Relaxed structures: CuO

Biaxial strain was applied to CuO in the (001) plane. Positive strain is tensile. The atoms and the rest of the lattice relaxed, so that the only stress is the imposed one.

CuO (P42/mmc), -2.4% biaxial strain in the (001) plane, relaxed in PBEsol (VASP):
{"group": "P4_2/mmc", "cell": {"a": 2.828, "c": 5.201}, "sites": [["Cu", "2c", 0, 0.5, 0], ["O", "2f", 0.5, 0.5, 0.25]]}

CuO (P42/mmc), -1.2% biaxial strain in the (001) plane, relaxed in PBEsol (VASP):
{"group": "P4_2/mmc", "cell": {"a": 2.862, "c": 5.151}, "sites": [["Cu", "2c", 0, 0.5, 0], ["O", "2f", 0.5, 0.5, 0.25]]}

CuO (P42/mmc), +1.2% biaxial strain in the (001) plane, relaxed in PBEsol (VASP):
{"group": "P4_2/mmc", "cell": {"a": 2.932, "c": 5.056}, "sites": [["Cu", "2c", 0, 0.5, 0], ["O", "2f", 0.5, 0.5, 0.25]]}

CuO (P42/mmc), +2.4% biaxial strain in the (001) plane, relaxed in PBEsol (VASP):
{"group": "P4_2/mmc", "cell": {"a": 2.967, "c": 5.011}, "sites": [["Cu", "2c", 0, 0.5, 0], ["O", "2f", 0.5, 0.5, 0.25]]}

CuO (P42/mmc), +2.4% biaxial strain in the (001) plane, other dimensions held, relaxed in PBEsol (VASP):
{"group": "P4_2/mmc", "cell": {"a": 2.967, "c": 5.103}, "sites": [["Cu", "2c", 0, 0.5, 0], ["O", "2f", 0.5, 0.5, 0.25]]}
